Relaxed structures: Fe7Ga

One point defect at a time was put into Fe7Ga: Fe vacancy (site 3 of 3); Ga vacancy. The perfect cell has 32 atoms. Its lattice was held, and the atoms relaxed.

A neutral Fe vacancy (site 3 of 3) in Fe7Ga (I4/mmm), 32-atom cell, spin-polarized, relaxed in r2SCAN:
31
Lattice="4.0649 4.0649 0 4.0649 -4.0649 0 0 4.0649 -11.5059" pbc="T T T"
Fe 4.065 2.032 -10.029
Fe 2.032 4.065 -10.03
Fe 6.097 4.065 -10.023
Fe 4.065 6.097 -10.029
Fe 4.071 0 -8.612
Fe 6.097 2.014 -8.619
Fe 2.032 2.051 -8.619
Fe 4.058 4.065 -8.612
Fe 6.097 4.065 -7.295
Fe 4.065 2.032 -7.18
Fe 2.032 4.065 -7.151
Fe 4.065 6.097 -7.18
Ga 3.921 0 -5.676
Fe 2.032 1.955 -5.713
Fe 6.097 2.11 -5.713
Ga 4.209 4.065 -5.676
Fe 4.065 -2.032 -4.29
Fe 6.097 0 -4.321
Fe 4.065 2.032 -4.29
Fe 3.967 0 -2.953
Fe 4.163 4.065 -2.953
Fe 2.032 2.01 -2.916
Fe 6.097 2.055 -2.916
Fe 4.065 -2.032 -1.514
Fe 6.097 0 -1.515
Fe 4.065 2.032 -1.514
Fe 2.032 0 -1.437
Ga 6.097 -2.019 -0.005
Fe 4.082 0 -0.016
Fe 8.112 0 -0.016
Ga 6.097 2.019 -0.005

A neutral Fe vacancy (site 3 of 3) in Fe7Ga (I4/mmm), 32-atom cell, spin-polarized, relaxed in PBEsol:
31
Lattice="3.9887 3.9887 0 3.9887 -3.9887 0 0 3.9887 -11.3071" pbc="T T T"
Fe 1.994 3.989 -9.85
Fe 3.989 1.994 -9.841
Fe 5.983 3.989 -9.846
Fe 3.989 5.983 -9.841
Fe 3.998 0 -8.456
Fe 1.994 2.006 -8.476
Fe 5.983 1.983 -8.476
Fe 3.979 3.989 -8.456
Fe 5.983 3.989 -7.163
Fe 3.989 1.994 -7.06
Fe 3.989 5.983 -7.06
Fe 1.994 3.989 -7.034
Ga 3.829 0 -5.557
Fe 1.994 1.969 -5.637
Fe 5.983 2.02 -5.637
Ga 4.148 3.989 -5.557
Fe 3.989 -1.994 -4.181
Fe 5.983 0 -4.227
Fe 3.989 1.994 -4.181
Fe 3.941 0 -2.884
Fe 1.994 1.955 -2.869
Fe 5.983 2.034 -2.869
Fe 4.036 3.989 -2.884
Fe 3.989 -1.994 -1.505
Fe 1.994 0 -1.469
Fe 5.983 0 -1.516
Fe 3.989 1.994 -1.505
Ga 5.983 -1.985 -0.021
Fe 3.993 0 -0.016
Ga 5.983 1.985 -0.021
Fe 3.984 3.989 -0.016

A neutral Ga vacancy in Fe7Ga (I4/mmm), 32-atom cell, spin-polarized, relaxed in r2SCAN:
{"group": "I4/mmm", "cell": {"a": 5.749, "c": 23.012}, "sites": [["Fe", "4c", 0, 0.5, 0], ["Fe", "4e", 0, 0, 0.1223], ["Fe", "4e", 0, 0, 0.2499], ["Fe", "4e", 0, 0, 0.3734], ["Fe", "8g", 0, 0.5, 0.1235], ["Fe", "16m", 0.2369, 0.2369, 0.4396], ["Fe", "16m", 0.2477, 0.2477, 0.1852], ["Ga", "2a", 0, 0, 0], ["Ga", "4d", 0, 0.5, 0.25]]}

A neutral Ga vacancy in Fe7Ga (I4/mmm), 32-atom cell, spin-polarized, relaxed in PBEsol:
{"group": "I4/mmm", "cell": {"a": 5.641, "c": 22.614}, "sites": [["Fe", "4c", 0, 0.5, 0], ["Fe", "4e", 0, 0, 0.1206], ["Fe", "4e", 0, 0, 0.2501], ["Fe", "4e", 0, 0, 0.3741], ["Fe", "8g", 0, 0.5, 0.1235], ["Fe", "16m", 0.237, 0.237, 0.4396], ["Fe", "16m", 0.2475, 0.2475, 0.1839], ["Ga", "2a", 0, 0, 0], ["Ga", "4d", 0, 0.5, 0.25]]}
